Relaxed structures: ZrMoMn2Ru4

Biaxial strain was applied to ZrMoMn2Ru4 in the (0001) plane. Positive strain is tensile. Indices refer to the conventional cell of the ordered crystal (R-3m). On the cubic axes of the simpler crystal in which Zr and Mo aren't told apart, (0001) is of the type {111}. The atoms and the rest of the lattice relaxed, so that the only stress is the imposed one.

ZrMoMn2Ru4 (R-3m), -1.5% biaxial strain in the (0001) plane, spin-polarized, relaxed in PBEsol (GPAW):
{"group": "R-3m", "cell": {"a": 4.267, "c": 21.569}, "sites": [["Mn", "6c", 0, 0, 0.2508], ["Mo", "3a", 0, 0, 0], ["Ru", "6c", 0, 0, 0.1212], ["Ru", "6c", 0, 0, 0.3722], ["Zr", "3b", 0, 0, 0.5]]}

ZrMoMn2Ru4 (R-3m), -0.75% biaxial strain in the (0001) plane, spin-polarized, relaxed in PBEsol (GPAW):
{"group": "R-3m", "cell": {"a": 4.3, "c": 21.433}, "sites": [["Mn", "6c", 0, 0, 0.2505], ["Mo", "3a", 0, 0, 0], ["Ru", "6c", 0, 0, 0.1214], ["Ru", "6c", 0, 0, 0.372], ["Zr", "3b", 0, 0, 0.5]]}

ZrMoMn2Ru4 (R-3m), +0.75% biaxial strain in the (0001) plane, spin-polarized, relaxed in PBEsol (GPAW):
{"group": "R-3m", "cell": {"a": 4.365, "c": 21.185}, "sites": [["Mn", "6c", 0, 0, 0.2501], ["Mo", "3a", 0, 0, 0], ["Ru", "6c", 0, 0, 0.1215], ["Ru", "6c", 0, 0, 0.3717], ["Zr", "3b", 0, 0, 0.5]]}

ZrMoMn2Ru4 (R-3m), +1.5% biaxial strain in the (0001) plane, spin-polarized, relaxed in PBEsol (GPAW):
{"group": "R-3m", "cell": {"a": 4.397, "c": 21.072}, "sites": [["Mn", "6c", 0, 0, 0.25], ["Mo", "3a", 0, 0, 0], ["Ru", "6c", 0, 0, 0.1215], ["Ru", "6c", 0, 0, 0.3716], ["Zr", "3b", 0, 0, 0.5]]}

ZrMoMn2Ru4 (R-3m), +1.5% biaxial strain in the (0001) plane, other dimensions held, spin-polarized, relaxed in PBEsol (GPAW):
{"group": "R-3m", "cell": {"a": 4.397, "c": 21.306}, "sites": [["Mn", "6c", 0, 0, 0.2501], ["Mo", "3a", 0, 0, 0], ["Ru", "6c", 0, 0, 0.1212], ["Ru", "6c", 0, 0, 0.3716], ["Zr", "3b", 0, 0, 0.5]]}
